BaZn2Al4Ga (Immm)

BaZn2Al4Ga was modelled from BaZn2Al5 (Immm) by replacing 20% of the Al by Ga in an ordered pattern.

The DFT code relaxed the cell in r2SCAN, with the DFT code's soft PAW datasets, plane waves to 500 eV, Gaussian smearing of 0.1 eV. A copy was also relaxed with PBEsol and the machine-learned potential PET-MAD-S 1.6.

Computing times, on virtual CPUs of a shared AMD EPYC server
Method | k-points | One run
r2SCAN | 10×10×10 | 2.6 min on 1 CPU
PBEsol | 10×10×10 | 1.7 min on 1 CPU
HSE06 | 8×8×8 | 98 s on 8 CPUs
HSEsol | 8×8×8 | 86 s on 8 CPUs
PET-MAD-S 1.6 | n/a | under 1 s on 1 CPU
One run is the wall time to compute the 8-atom cell from scratch, at fixed geometry with those k-points, plus any analysis of its bands, orbitals and charges, which differs between methods.

The density of states is a broadened average over interpolated bands, and can be 20% or more from the value at the Fermi level itself.

Formation energy (eV/atom): r2SCAN gives −0.181, PBEsol gives −0.176, PET-MAD-S 1.6 gives −0.191
Volume per atom (Å³): r2SCAN gives 20.03, PBEsol gives 19.58, PET-MAD-S 1.6 gives 19.90
Bulk modulus (GPa): PET-MAD-S 1.6 gives 61
Density of states within 0.4 eV of E_F (states/eV per atom): r2SCAN gives 0.24, PBEsol gives 0.29

It has no band gap in r2SCAN. It has none in HSE06 or HSEsol either.

At 0 K, PET-MAD-S 1.6 finds no imaginary vibration in a supercell of 64 atoms. Its r2SCAN energy of mixing from BaZn2Al5 and BaZn2Ga5 in the Immm structure is +9 meV/atom.

{"space_group": "Immm (No. 71)", "abc_angstrom": [4.351, 7.314, 10.07], "angles": [90, 90, 90], "sites": [["Ga", "2d", 0, 0.5, 0], ["Al", "8l", 0, 0.1819, 0.3567], ["Zn", "4j", 0, 0.5, 0.2466], ["Ba", "2a", 0, 0, 0]]}